W3GeSn5 (Fmm2)

This crystal was derived from W3GeSi5 (Fmm2; itself made from WSi2 by substitution) by replacing Si by Sn.

Structure relaxed by PBE in the program VASP. Also run on that structure: r2SCAN (VASP).

Computing times, on virtual CPUs of a shared server
Method | k-points | One run
PBE (VASP) | 7×7×7 | 3 min on 4 CPUs
r2SCAN (VASP) | 7×7×7 | 5.7 min on 2 CPUs
One run is the wall time to compute the 9-atom cell from scratch, at fixed geometry with those k-points, plus any analysis of its bands, orbitals and charges, which differs between methods.

The density of states is a broadened average over interpolated bands, and can be 20% or more from the value at the Fermi level itself.

The crystal is orthorhombic (Fmm2). Its primitive cell in POSCAR format:
W3GeSn5
1.0
-2.5223 0 -4.5386
2.5223 0 -4.5386
2.5223 -7.5679 0
Sn Ge W
5 1 3
Direct
0.6742 0.3375 0.3367
0.9881 0.6651 0.323
0.3306 0.3306 0
0.3375 0.6742 0.6633
0.6651 0.9881 0.677
0.0219 0.0219 0
0.3273 0.9999 0.3274
0.6554 0.6554 0
0.9999 0.3273 0.6726

Method | Formation energy (eV/atom) | Volume per atom (Å³) | Density of states at E_F (states/eV per atom)
PBE | 0.400 | 19.25 | 0.30
r2SCAN | n/a | n/a | 0.21

It has no band gap in PBE, and the states at the Fermi level are mainly W d. Local-orbital PBE in the program CP2K disagrees on the formation energy, giving 0.531 eV/atom. The machine-learned potential SevenNet-0 has no result, as its cell changes shape by over a third as it relaxes.

In PBE it is unstable against its elements.